Relaxed structures: SnS2

In SnS2, one Sn atom in 9 was replaced by Al, Ga or Hf. All runs used one cell of 27 atoms, in which the atoms and the lattice relaxed.

Al substituting for Sn in SnS2 (P-3m1), 1 in 9, relaxed in PBE+D3(BJ):
{"group": "R-3m", "cell": {"a": 10.984, "c": 16.77}, "sites": [["Al", "3a", 0, 0, 0], ["S", "18h", 0.1055, 0.211, 0.9152], ["S", "18h", 0.1092, 0.5546, 0.9118], ["S", "18h", 0.1104, 0.2208, 0.5797], ["Sn", "6c", 0, 0, 0.3308], ["Sn", "18f", 0, 0.3294, 0]]}

Hf substituting for Sn in SnS2 (P-3m1), 1 in 9, relaxed in PBE+D3(BJ):
{"group": "R-3m", "cell": {"a": 10.996, "c": 17.482}, "sites": [["Hf", "3a", 0, 0, 0], ["S", "18h", 0.1099, 0.5549, 0.9149], ["S", "18h", 0.1103, 0.2205, 0.9154], ["S", "18h", 0.111, 0.222, 0.5828], ["Sn", "6c", 0, 0, 0.3311], ["Sn", "18f", 0, 0.3325, 0]]}
